Crystal record: LaYSc2Au4Ga4 (C2/m)

This crystal was modelled from YScAu2Ga2 (P-3m1) by replacing 50% of the Y by La in an ordered pattern.

How was it computed?
The DFT code relaxed the cell in r2SCAN, with the DFT code's soft PAW datasets, plane waves to 500 eV, Gaussian smearing of 0.1 eV. A copy was also relaxed with the hybrid HSE06 and PBEsol.

Computing times, on virtual CPUs of a shared AMD EPYC server
Method | k-points | One run
r2SCAN | 7×7×7 | 2.7 min on 2 CPUs
PBEsol | 7×7×7 | 2.7 min on 1 CPU
r2SCAN+D3(BJ)-ATM | 7×7×7 | 91 s on 2 CPUs
HSE06 | 7×7×7 | 87 s on 16 CPUs
One run is the wall time to compute the 12-atom cell from scratch, at fixed geometry with those k-points, plus any analysis of its bands, orbitals and charges, which differs between methods.

HSE06 tends to make a metal's bands too wide and its moments too large, so a GGA is often nearer to measurement. The density of states is a broadened average over interpolated bands, and can be 20% or more from the value at the Fermi level itself.

Where are the atoms?
{"space_group": "C2/m (No. 12)", "abc_angstrom": [16.174, 4.445, 7.723], "angles": [90, 118.51, 90], "sites": [["Sc", "4i", 0.2514, 0, 0.253], ["Ga", "4i", 0.351, 0, 0.0184], ["Ga", "4i", 0.1438, 0, 0.4791], ["La", "2a", 0, 0, 0], ["Y", "2d", 0, 0.5, 0.5], ["Au", "4i", 0.1441, 0, 0.8095], ["Au", "4i", 0.6458, 0, 0.3137]]}

What does the calculation predict?
Method | Formation energy (eV/atom) | Volume per atom (Å³) | Bulk modulus (GPa) | Density of states within 0.4 eV of E_F (states/eV per atom)
r2SCAN | −0.864 | 20.33 | n/a | 0.43
HSE06 | −0.857 | 20.43 | n/a | 0.34
PBEsol | −0.816 | 19.79 | 102 | 0.55

It has no band gap in r2SCAN. It has none in HSE06 either.

What is known of its stability?
At 0 K, r2SCAN finds no imaginary vibration at the zone centre, though the machine-learned potential PET-MAD-S 1.6 finds it unstable, with imaginary vibration at the zone centre (down to 37i cm⁻¹). Its r2SCAN energy of mixing from YScAu2Ga2 and LaScAu2Ga2 in the P-3m1 structure is +10 meV/atom.